Relaxed structures: Sc2Se3

In a sheet of Sc2Se3, one Sc atom in 14 was replaced by Y, Cd or Pb. All runs used one cell of 35 atoms, in which the atoms and the in-plane lattice relaxed.

A sheet of Sc2Se3, relaxed in r2SCAN:
35
Lattice="-1.9388 10.0744 0 -7.7552 -6.7162 0 0 0 19.3101" pbc="T T F"
Se -7.755 -2.239 6.546
Se -3.878 -2.239 6.546
Se -5.816 1.119 6.546
Se -1.939 1.119 6.546
Se -7.755 4.477 6.546
Se -3.878 4.477 6.546
Se -1.939 7.836 6.546
Sc -7.755 -4.477 7.872
Sc -5.816 -1.119 7.872
Sc -1.939 -1.119 7.872
Sc -7.755 2.239 7.872
Sc -3.878 2.239 7.872
Sc -5.816 5.597 7.872
Sc -1.939 5.597 7.872
Se -5.816 -3.358 9.655
Se -7.755 0 9.655
Se -3.878 0 9.655
Se 0 0 9.655
Se -5.816 3.358 9.655
Se -1.939 3.358 9.655
Se -3.878 6.716 9.655
Sc -7.755 -2.239 11.438
Sc -3.878 -2.239 11.438
Sc -5.816 1.119 11.438
Sc -1.939 1.119 11.438
Sc -7.755 4.477 11.438
Sc -3.878 4.477 11.438
Sc -1.939 7.836 11.438
Se -7.755 -4.477 12.765
Se -5.816 -1.119 12.765
Se -1.939 -1.119 12.765
Se -7.755 2.239 12.765
Se -3.878 2.239 12.765
Se -5.816 5.597 12.765
Se -1.939 5.597 12.765

A sheet of Sc2Se3, relaxed in PBEsol:
35
Lattice="-1.9098 9.9234 0 -7.639 -6.6156 0 0 0 19.3101" pbc="T T F"
Se -7.639 -2.205 6.552
Se -3.82 -2.205 6.552
Se -5.729 1.103 6.552
Se -1.91 1.103 6.552
Se -7.639 4.41 6.552
Se -3.82 4.41 6.552
Se -1.91 7.718 6.552
Sc -7.639 -4.41 7.9
Sc -5.729 -1.103 7.9
Sc -1.91 -1.103 7.9
Sc -7.639 2.205 7.9
Sc -3.82 2.205 7.9
Sc -5.729 5.513 7.9
Sc -1.91 5.513 7.9
Se -5.729 -3.308 9.655
Se -7.639 0 9.655
Se -3.82 0 9.655
Se 0 0 9.655
Se -5.729 3.308 9.655
Se -1.91 3.308 9.655
Se -3.82 6.616 9.655
Sc -7.639 -2.205 11.41
Sc -3.82 -2.205 11.41
Sc -5.729 1.103 11.41
Sc -1.91 1.103 11.41
Sc -7.639 4.41 11.41
Sc -3.82 4.41 11.41
Sc -1.91 7.718 11.41
Se -7.639 -4.41 12.758
Se -5.729 -1.103 12.758
Se -1.91 -1.103 12.758
Se -7.639 2.205 12.758
Se -3.82 2.205 12.758
Se -5.729 5.513 12.758
Se -1.91 5.513 12.758

A sheet of Sc2Se3, relaxed in r2SCAN+rVV10:
35
Lattice="-1.9295 10.0261 0 -7.7181 -6.684 0 0 0 19.3101" pbc="T T F"
Se -7.718 -2.228 6.544
Se -3.859 -2.228 6.544
Se -5.789 1.114 6.544
Se -1.93 1.114 6.544
Se -7.718 4.456 6.544
Se -3.859 4.456 6.544
Se -1.93 7.798 6.544
Sc -7.718 -4.456 7.878
Sc -5.789 -1.114 7.878
Sc -1.93 -1.114 7.878
Sc -7.718 2.228 7.878
Sc -3.859 2.228 7.878
Sc -5.789 5.57 7.878
Sc -1.93 5.57 7.878
Se -5.789 -3.342 9.655
Se -7.718 0 9.655
Se -3.859 0 9.655
Se 0 0 9.655
Se -5.789 3.342 9.655
Se -1.93 3.342 9.655
Se -3.859 6.684 9.655
Sc -7.718 -2.228 11.432
Sc -3.859 -2.228 11.432
Sc -5.789 1.114 11.432
Sc -1.93 1.114 11.432
Sc -7.718 4.456 11.432
Sc -3.859 4.456 11.432
Sc -1.93 7.798 11.432
Se -7.718 -4.456 12.766
Se -5.789 -1.114 12.766
Se -1.93 -1.114 12.766
Se -7.718 2.228 12.766
Se -3.859 2.228 12.766
Se -5.789 5.57 12.766
Se -1.93 5.57 12.766

A sheet of Sc2Se3, relaxed in HISS:
35
Lattice="-1.9376 10.0682 0 -7.7505 -6.7121 0 0 0 19.3101" pbc="T T F"
Se -7.75 -2.237 6.559
Se -3.875 -2.237 6.559
Se -5.813 1.119 6.559
Se -1.938 1.119 6.559
Se -7.75 4.475 6.559
Se -3.875 4.475 6.559
Se -1.938 7.831 6.559
Sc -7.75 -4.475 7.869
Sc -5.813 -1.119 7.869
Sc -1.938 -1.119 7.869
Sc -7.75 2.237 7.869
Sc -3.875 2.237 7.869
Sc -5.813 5.593 7.869
Sc -1.938 5.593 7.869
Se -5.813 -3.356 9.655
Se -7.75 0 9.655
Se -3.875 0 9.655
Se 0 0 9.655
Se -5.813 3.356 9.655
Se -1.938 3.356 9.655
Se -3.875 6.712 9.655
Sc -7.75 -2.237 11.441
Sc -3.875 -2.237 11.441
Sc -5.813 1.119 11.441
Sc -1.938 1.119 11.441
Sc -7.75 4.475 11.441
Sc -3.875 4.475 11.441
Sc -1.938 7.831 11.441
Se -7.75 -4.475 12.752
Se -5.813 -1.119 12.752
Se -1.938 -1.119 12.752
Se -7.75 2.237 12.752
Se -3.875 2.237 12.752
Se -5.813 5.593 12.752
Se -1.938 5.593 12.752

A sheet of Sc2Se3, relaxed in HSE06:
35
Lattice="-1.9356 10.0578 0 -7.7425 -6.7052 0 0 0 19.3101" pbc="T T F"
Se -7.742 -2.235 6.545
Se -3.871 -2.235 6.545
Se -5.807 1.118 6.545
Se -1.936 1.118 6.545
Se -7.742 4.47 6.545
Se -3.871 4.47 6.545
Se -1.936 7.823 6.545
Sc -7.742 -4.47 7.872
Sc -5.807 -1.118 7.872
Sc -1.936 -1.118 7.872
Sc -7.742 2.235 7.872
Sc -3.871 2.235 7.872
Sc -5.807 5.588 7.872
Sc -1.936 5.588 7.872
Se -5.807 -3.353 9.655
Se -7.742 0 9.655
Se -3.871 0 9.655
Se 0 0 9.655
Se -5.807 3.353 9.655
Se -1.936 3.353 9.655
Se -3.871 6.705 9.655
Sc -7.742 -2.235 11.439
Sc -3.871 -2.235 11.439
Sc -5.807 1.118 11.439
Sc -1.936 1.118 11.439
Sc -7.742 4.47 11.439
Sc -3.871 4.47 11.439
Sc -1.936 7.823 11.439
Se -7.742 -4.47 12.765
Se -5.807 -1.118 12.765
Se -1.936 -1.118 12.765
Se -7.742 2.235 12.765
Se -3.871 2.235 12.765
Se -5.807 5.588 12.765
Se -1.936 5.588 12.765

Y substituting for Sc in a sheet of Sc2Se3, 1 in 14, relaxed in r2SCAN:
35
Lattice="-1.9491 10.1279 0 -7.7964 -6.7519 0 0 0 19.3101" pbc="T T F"
Se -7.797 -2.102 6.486
Se -2.078 1.051 6.486
Se -7.667 4.427 6.486
Se -3.916 -2.274 6.562
Se -5.847 1.125 6.555
Se -3.869 4.498 6.562
Se -1.961 7.904 6.562
Y -7.796 -4.501 7.805
Sc -5.844 -1.108 7.877
Sc -1.981 -1.142 7.877
Sc -7.783 2.239 7.877
Sc -3.915 2.245 7.877
Sc -5.817 5.608 7.877
Sc -1.948 5.663 7.877
Se -5.815 -3.36 9.673
Se -7.792 -0.001 9.668
Se -3.9 0.004 9.668
Se -5.85 3.373 9.668
Se -1.979 3.396 9.673
Se -3.898 6.752 9.669
Se -1.952 10.092 9.673
Sc -7.795 -2.248 11.443
Sc -5.847 1.125 11.448
Sc -1.952 1.125 11.443
Sc -7.794 4.499 11.443
Sc -3.896 -2.248 11.452
Sc -3.902 4.502 11.452
Sc -1.948 7.873 11.452
Se -7.796 -4.501 12.752
Se -5.849 -1.125 12.763
Se -1.946 -1.122 12.764
Se -3.897 2.249 12.763
Se -7.795 2.252 12.763
Se -5.852 5.628 12.764
Se -1.948 5.622 12.764

Y substituting for Sc in a sheet of Sc2Se3, 1 in 14, relaxed in PBEsol:
35
Lattice="-1.9199 9.9763 0 -7.6797 -6.6508 0 0 0 19.3101" pbc="T T F"
Se -7.681 -2.064 6.492
Se -2.052 1.031 6.492
Se -7.547 4.358 6.492
Se -3.857 -2.238 6.571
Se -5.76 1.108 6.563
Se -3.813 4.43 6.571
Se -1.93 7.785 6.571
Y -7.68 -4.434 7.824
Sc -5.757 -1.091 7.907
Sc -1.949 -1.126 7.907
Sc -7.666 2.206 7.907
Sc -3.856 2.211 7.907
Sc -5.73 5.526 7.907
Sc -1.921 5.576 7.907
Se -5.727 -3.31 9.672
Se -7.676 0 9.669
Se -3.841 0.004 9.669
Se -5.762 3.322 9.669
Se -1.95 3.346 9.672
Se -3.84 6.651 9.671
Se -1.923 9.94 9.672
Sc -7.678 -2.216 11.411
Sc -3.835 -2.212 11.426
Sc -5.76 1.108 11.42
Sc -1.921 1.109 11.411
Sc -7.68 4.432 11.411
Sc -3.846 4.435 11.426
Sc -1.918 7.753 11.426
Se -7.68 -4.434 12.744
Se -5.763 -1.109 12.756
Se -1.914 -1.102 12.757
Se -7.679 2.22 12.756
Se -3.838 2.214 12.756
Se -5.768 5.544 12.757
Se -1.918 5.534 12.757

Y substituting for Sc in a sheet of Sc2Se3, 1 in 14, relaxed in r2SCAN+rVV10:
35
Lattice="-1.9397 10.0791 0 -7.7589 -6.7194 0 0 0 19.3101" pbc="T T F"
Se -7.759 -2.091 6.484
Se -2.069 1.045 6.484
Se -7.63 4.405 6.484
Se -3.897 -2.263 6.561
Se -5.819 1.12 6.554
Se -3.85 4.476 6.561
Se -1.951 7.866 6.561
Y -7.759 -4.48 7.809
Sc -5.816 -1.103 7.883
Sc -1.971 -1.137 7.883
Sc -7.746 2.228 7.883
Sc -3.896 2.234 7.883
Sc -5.789 5.581 7.883
Sc -1.939 5.635 7.883
Se -5.786 -3.344 9.673
Se -7.755 -0.001 9.668
Se -3.881 0.004 9.668
Se -5.822 3.357 9.668
Se -1.97 3.38 9.673
Se -3.879 6.719 9.669
Se -1.943 10.043 9.673
Sc -7.758 -2.238 11.436
Sc -3.876 -2.236 11.446
Sc -5.819 1.12 11.442
Sc -1.942 1.12 11.436
Sc -7.757 4.478 11.436
Sc -3.884 4.481 11.446
Sc -1.938 7.835 11.446
Se -7.759 -4.48 12.753
Se -5.821 -1.12 12.765
Se -1.936 -1.116 12.766
Se -7.758 2.242 12.765
Se -3.878 2.238 12.765
Se -5.825 5.601 12.766
Se -1.938 5.594 12.766

Y substituting for Sc in a sheet of Sc2Se3, 1 in 14, relaxed in HISS:
35
Lattice="-1.9479 10.1217 0 -7.7917 -6.7478 0 0 0 19.3101" pbc="T T F"
Se -7.791 -2.097 6.501
Se -2.08 1.049 6.501
Se -7.66 4.422 6.501
Se -3.913 -2.274 6.576
Se -5.844 1.125 6.569
Se -3.865 4.496 6.576
Se -1.961 7.9 6.576
Y -7.792 -4.499 7.795
Sc -5.838 -1.107 7.876
Sc -1.98 -1.142 7.875
Sc -7.779 2.235 7.876
Sc -3.915 2.245 7.876
Sc -5.812 5.604 7.875
Sc -1.947 5.66 7.875
Se -5.812 -3.359 9.672
Se -7.787 0 9.669
Se -3.898 0.004 9.669
Se -5.846 3.37 9.669
Se -1.977 3.394 9.672
Se -3.896 6.748 9.668
Se -1.951 10.086 9.672
Sc -7.791 -2.247 11.445
Sc -1.95 1.124 11.445
Sc -7.79 4.497 11.445
Sc -3.895 -2.247 11.453
Sc -5.844 1.125 11.453
Sc -3.898 4.498 11.453
Sc -1.947 7.871 11.453
Se -7.792 -4.499 12.739
Se -5.847 -1.125 12.751
Se -1.946 -1.121 12.75
Se -3.894 2.247 12.751
Se -7.791 2.252 12.751
Se -5.848 5.623 12.75
Se -1.946 5.62 12.75

Y substituting for Sc in a sheet of Sc2Se3, 1 in 14, relaxed in HSE06:
35
Lattice="-1.9459 10.1111 0 -7.7836 -6.7408 0 0 0 19.3101" pbc="T T F"
Se -7.784 -2.096 6.487
Se -2.077 1.048 6.487
Se -7.653 4.418 6.487
Se -3.909 -2.271 6.562
Se -5.838 1.123 6.555
Se -3.862 4.491 6.562
Se -1.958 7.891 6.562
Y -7.784 -4.494 7.798
Sc -5.833 -1.106 7.878
Sc -1.978 -1.141 7.877
Sc -7.771 2.234 7.878
Sc -3.91 2.242 7.878
Sc -5.807 5.598 7.877
Sc -1.945 5.654 7.877
Se -5.805 -3.355 9.672
Se -7.779 0 9.669
Se -3.894 0.004 9.669
Se -5.84 3.367 9.669
Se -1.976 3.391 9.672
Se -3.892 6.741 9.669
Se -1.949 10.075 9.672
Sc -7.783 -2.245 11.442
Sc -5.838 1.123 11.45
Sc -1.948 1.123 11.442
Sc -7.782 4.492 11.442
Sc -3.89 -2.244 11.452
Sc -3.895 4.494 11.452
Sc -1.945 7.861 11.452
Se -7.784 -4.494 12.752
Se -5.84 -1.124 12.764
Se -1.943 -1.119 12.764
Se -7.782 2.25 12.764
Se -3.89 2.245 12.764
Se -5.843 5.618 12.764
Se -1.944 5.612 12.764

Cd substituting for Sc in a sheet of Sc2Se3, 1 in 14, relaxed in r2SCAN:
35
Lattice="-1.9354 10.0565 0 -7.7415 -6.7043 0 0 0 19.3101" pbc="T T F"
Se -7.745 -1.944 6.407
Se -2.185 0.969 6.407
Se -7.488 4.327 6.407
Se -3.878 -2.251 6.589
Se -5.806 1.117 6.616
Se -3.853 4.471 6.589
Se -1.946 7.836 6.589
Cd -7.741 -4.47 6.788
Sc -5.807 -1.136 7.943
Sc -1.929 -1.114 7.945
Sc -7.757 2.245 7.943
Sc -3.854 2.243 7.943
Sc -5.812 5.59 7.945
Sc -1.935 5.58 7.945
Se -5.764 -3.334 9.707
Se -7.733 -0.003 9.704
Se -3.872 0.008 9.704
Se -5.813 3.347 9.704
Se -1.972 3.38 9.707
Se -3.871 6.704 9.705
Se -1.941 10.011 9.707
Sc -7.746 -2.251 11.433
Sc -1.919 1.122 11.433
Sc -7.753 4.481 11.433
Sc -3.896 -2.257 11.478
Sc -5.806 1.117 11.503
Sc -3.839 4.459 11.478
Sc -1.942 7.855 11.478
Se -7.741 -4.47 12.8
Se -5.827 -1.123 12.82
Se -1.95 -1.102 12.811
Se -3.855 2.22 12.82
Se -7.736 2.256 12.82
Se -5.812 5.567 12.811
Se -1.915 5.592 12.811

Cd substituting for Sc in a sheet of Sc2Se3, 1 in 14, relaxed in PBEsol:
35
Lattice="-1.9045 9.8961 0 -7.618 -6.5974 0 0 0 19.3101" pbc="T T F"
Se -7.623 -1.889 6.406
Se -2.17 0.94 6.406
Se -7.347 4.248 6.406
Se -3.818 -2.214 6.596
Se -5.713 1.1 6.62
Se -3.792 4.398 6.596
Se -1.913 7.712 6.596
Cd -7.618 -4.398 6.816
Sc -5.718 -1.119 7.972
Sc -1.898 -1.096 7.973
Sc -7.633 2.212 7.972
Sc -3.79 2.205 7.972
Sc -5.72 5.501 7.973
Sc -1.905 5.491 7.973
Se -5.694 -3.295 9.699
Se -7.61 -0.001 9.706
Se -3.812 0.008 9.706
Se -5.719 3.292 9.706
Se -1.917 3.314 9.699
Se -3.809 6.597 9.707
Se -1.911 9.878 9.699
Sc -7.621 -2.215 11.411
Sc -3.834 -2.222 11.448
Sc -1.89 1.105 11.411
Sc -7.63 4.408 11.411
Sc -3.776 4.388 11.448
Sc -1.912 7.73 11.448
Sc -5.713 1.1 11.473
Se -7.618 -4.398 12.804
Se -5.731 -1.106 12.816
Se -1.921 -1.087 12.806
Se -7.615 2.218 12.816
Se -3.794 2.187 12.816
Se -5.716 5.478 12.806
Se -1.886 5.506 12.806

Cd substituting for Sc in a sheet of Sc2Se3, 1 in 14, relaxed in r2SCAN+rVV10:
35
Lattice="-1.9256 10.0057 0 -7.7024 -6.6705 0 0 0 19.3101" pbc="T T F"
Se -7.706 -1.936 6.405
Se -2.173 0.964 6.405
Se -7.451 4.306 6.405
Se -3.86 -2.24 6.585
Se -5.777 1.112 6.611
Se -3.832 4.448 6.585
Se -1.936 7.798 6.585
Cd -7.702 -4.447 6.862
Sc -5.78 -1.131 7.947
Sc -1.921 -1.107 7.948
Sc -7.718 2.236 7.947
Sc -3.833 2.23 7.947
Sc -5.783 5.56 7.948
Sc -1.923 5.552 7.948
Se -5.745 -3.323 9.702
Se -7.694 -0.002 9.702
Se -3.854 0.008 9.702
Se -5.783 3.329 9.702
Se -1.952 3.357 9.702
Se -3.851 6.67 9.703
Se -1.931 9.972 9.702
Sc -7.706 -2.24 11.428
Sc -1.91 1.117 11.428
Sc -7.715 4.458 11.428
Sc -3.876 -2.246 11.469
Sc -5.777 1.112 11.494
Sc -3.82 4.437 11.469
Sc -1.933 7.815 11.469
Se -7.702 -4.447 12.805
Se -5.796 -1.118 12.82
Se -1.941 -1.098 12.811
Se -7.698 2.243 12.82
Se -3.836 2.21 12.82
Se -5.781 5.539 12.811
Se -1.906 5.565 12.811

Cd substituting for Sc in a sheet of Sc2Se3, 1 in 14, relaxed in HSE06:
35
Lattice="-1.933 10.0442 0 -7.732 -6.6961 0 0 0 19.3101" pbc="T T F"
Se -7.735 -1.928 6.402
Se -2.194 0.961 6.402
Se -7.467 4.315 6.402
Se -3.872 -2.247 6.59
Se -5.799 1.116 6.619
Se -3.85 4.466 6.59
Se -1.943 7.825 6.59
Cd -7.732 -4.464 6.712
Sc -5.798 -1.136 7.947
Sc -1.925 -1.113 7.948
Sc -7.75 2.242 7.947
Sc -3.849 2.243 7.947
Sc -5.806 5.586 7.948
Sc -1.934 5.572 7.948
Se -5.75 -3.326 9.711
Se -7.722 -0.004 9.705
Se -3.868 0.011 9.705
Se -5.807 3.341 9.705
Se -1.977 3.38 9.711
Se -3.866 6.696 9.706
Se -1.939 9.99 9.711
Sc -7.737 -2.248 11.437
Sc -1.916 1.12 11.437
Sc -7.744 4.477 11.437
Sc -3.893 -2.255 11.482
Sc -5.799 1.116 11.507
Sc -3.833 4.452 11.482
Sc -1.94 7.847 11.482
Se -7.732 -4.464 12.803
Se -5.822 -1.121 12.823
Se -1.95 -1.101 12.814
Se -3.85 2.215 12.823
Se -7.725 2.254 12.823
Se -5.804 5.558 12.814
Se -1.911 5.587 12.814

Pb substituting for Sc in a sheet of Sc2Se3, 1 in 14, spin-polarized, relaxed in r2SCAN:
35
Lattice="-1.9488 10.126 0 -7.795 -6.7507 0 0 0 19.3101" pbc="T T F"
Se -7.792 -1.947 6.397
Se -2.213 0.976 6.397
Se -7.534 4.347 6.397
Se -3.907 -2.267 6.591
Se -5.846 1.125 6.595
Se -3.878 4.5 6.591
Se -1.958 7.893 6.591
Pb -7.795 -4.5 7.341
Sc -1.956 -1.159 7.941
Sc -5.814 -1.11 7.946
Sc -7.798 2.215 7.946
Sc -3.927 2.27 7.946
Sc -5.813 5.636 7.941
Sc -1.974 5.649 7.941
Se -5.797 -3.352 9.675
Se -7.783 -0.013 9.684
Se -3.893 0.017 9.684
Se -5.863 3.371 9.684
Se -1.994 3.406 9.675
Se -3.898 6.751 9.689
Se -1.953 10.072 9.675
Sc -7.799 -2.262 11.432
Sc -1.936 1.128 11.432
Sc -7.804 4.51 11.432
Sc -3.914 -2.259 11.472
Sc -5.846 1.125 11.488
Sc -3.882 4.491 11.472
Sc -1.948 7.894 11.472
Se -7.795 -4.5 12.757
Se -5.863 -1.131 12.777
Se -1.953 -1.113 12.769
Se -3.884 2.239 12.777
Se -7.792 2.268 12.777
Se -5.855 5.616 12.769
Se -1.936 5.623 12.769

Pb substituting for Sc in a sheet of Sc2Se3, 1 in 14, spin-polarized, relaxed in PBEsol:
35
Lattice="-1.9199 9.9759 0 -7.6794 -6.6506 0 0 0 19.3101" pbc="T T F"
Se -7.678 -1.878 6.408
Se -2.213 0.94 6.408
Se -7.387 4.264 6.408
Se -3.855 -2.233 6.601
Se -5.76 1.108 6.596
Se -3.818 4.429 6.601
Se -1.927 7.78 6.601
Pb -7.679 -4.434 7.35
Sc -5.731 -1.091 7.977
Sc -1.93 -1.144 7.971
Sc -7.679 2.184 7.977
Sc -3.869 2.233 7.977
Sc -5.724 5.551 7.971
Sc -1.945 5.568 7.971
Se -5.736 -3.317 9.664
Se -7.668 -0.01 9.693
Se -3.837 0.015 9.693
Se -5.774 3.32 9.693
Se -1.939 3.342 9.664
Se -3.84 6.651 9.696
Se -1.925 9.951 9.664
Sc -7.682 -2.232 11.408
Sc -3.855 -2.223 11.438
Sc -1.906 1.114 11.408
Sc -7.691 4.443 11.408
Sc -3.827 4.423 11.438
Sc -1.917 7.775 11.438
Sc -5.76 1.108 11.461
Se -7.679 -4.434 12.761
Se -5.774 -1.117 12.77
Se -1.922 -1.098 12.757
Se -7.68 2.233 12.77
Se -3.825 2.209 12.77
Se -5.767 5.535 12.757
Se -1.91 5.539 12.757

Pb substituting for Sc in a sheet of Sc2Se3, 1 in 14, spin-polarized, relaxed in r2SCAN+rVV10:
35
Lattice="-1.9393 10.0769 0 -7.7572 -6.7179 0 0 0 19.3101" pbc="T T F"
Se -7.755 -1.935 6.397
Se -2.204 0.97 6.397
Se -7.495 4.324 6.397
Se -3.89 -2.258 6.59
Se -5.818 1.12 6.593
Se -3.857 4.478 6.59
Se -1.949 7.857 6.59
Pb -7.757 -4.479 7.355
Sc -1.949 -1.152 7.946
Sc -5.785 5.606 7.946
Sc -1.963 5.623 7.946
Sc -5.788 -1.105 7.951
Sc -7.76 2.206 7.951
Sc -3.906 2.258 7.951
Se -5.775 -3.34 9.674
Se -7.746 -0.011 9.685
Se -3.875 0.016 9.685
Se -5.833 3.354 9.685
Se -1.977 3.386 9.674
Se -3.879 6.718 9.689
Se -1.944 10.03 9.674
Sc -7.761 -2.253 11.427
Sc -1.926 1.123 11.427
Sc -7.767 4.489 11.427
Sc -3.894 -2.247 11.464
Sc -5.818 1.12 11.481
Sc -3.864 4.469 11.464
Sc -1.938 7.855 11.464
Se -7.757 -4.479 12.763
Se -5.834 -1.126 12.779
Se -1.943 -1.108 12.77
Se -3.865 2.229 12.779
Se -7.755 2.256 12.779
Se -5.826 5.589 12.77
Se -1.928 5.596 12.77

Pb substituting for Sc in a sheet of Sc2Se3, 1 in 14, spin-polarized, relaxed in HISS:
35
Lattice="-1.9467 10.1153 0 -7.7868 -6.7435 0 0 0 19.3101" pbc="T T F"
Se -7.783 -1.965 6.412
Se -2.194 0.986 6.412
Se -7.544 4.351 6.412
Se -3.896 -2.261 6.602
Se -5.84 1.124 6.612
Se -3.88 4.5 6.602
Se -1.957 7.877 6.602
Pb -7.787 -4.496 7.318
Sc -1.948 -1.157 7.941
Sc -5.803 -1.11 7.944
Sc -7.794 2.209 7.944
Sc -3.924 2.274 7.944
Sc -5.811 5.635 7.941
Sc -1.974 5.637 7.941
Se -5.778 -3.341 9.681
Se -7.773 -0.014 9.678
Se -3.888 0.019 9.678
Se -5.859 3.367 9.678
Se -2.005 3.41 9.681
Se -3.893 6.744 9.685
Se -1.951 10.046 9.681
Sc -7.792 -2.261 11.432
Sc -1.933 1.126 11.432
Sc -7.796 4.507 11.432
Sc -3.912 -2.259 11.478
Sc -5.84 1.124 11.493
Sc -3.874 4.485 11.478
Sc -1.947 7.889 11.478
Se -7.787 -4.496 12.744
Se -5.86 -1.129 12.766
Se -1.954 -1.11 12.759
Se -3.879 2.233 12.766
Se -7.781 2.268 12.766
Se -5.848 5.606 12.759
Se -1.931 5.619 12.759

Pb substituting for Sc in a sheet of Sc2Se3, 1 in 14, spin-polarized, relaxed in HSE06:
35
Lattice="-1.9455 10.1089 0 -7.7819 -6.7393 0 0 0 19.3101" pbc="T T F"
Se -7.778 -1.944 6.398
Se -2.21 0.975 6.398
Se -7.521 4.338 6.398
Se -3.897 -2.262 6.591
Se -5.836 1.123 6.597
Se -3.874 4.495 6.591
Se -1.956 7.876 6.591
Pb -7.782 -4.493 7.319
Sc -1.951 -1.157 7.943
Sc -5.801 -1.108 7.947
Sc -7.786 2.208 7.947
Sc -3.922 2.27 7.947
Sc -5.804 5.629 7.943
Sc -1.972 5.637 7.943
Se -5.786 -3.346 9.675
Se -7.769 -0.013 9.683
Se -3.887 0.018 9.683
Se -5.854 3.365 9.683
Se -1.992 3.402 9.675
Se -3.891 6.739 9.689
Se -1.95 10.053 9.675
Sc -7.786 -2.26 11.433
Sc -1.932 1.126 11.433
Sc -7.791 4.504 11.433
Sc -3.909 -2.256 11.472
Sc -5.836 1.123 11.491
Sc -3.873 4.482 11.472
Sc -1.945 7.884 11.472
Se -7.782 -4.493 12.761
Se -5.854 -1.129 12.779
Se -1.952 -1.111 12.77
Se -3.877 2.234 12.779
Se -7.778 2.265 12.779
Se -5.844 5.605 12.77
Se -1.932 5.615 12.77
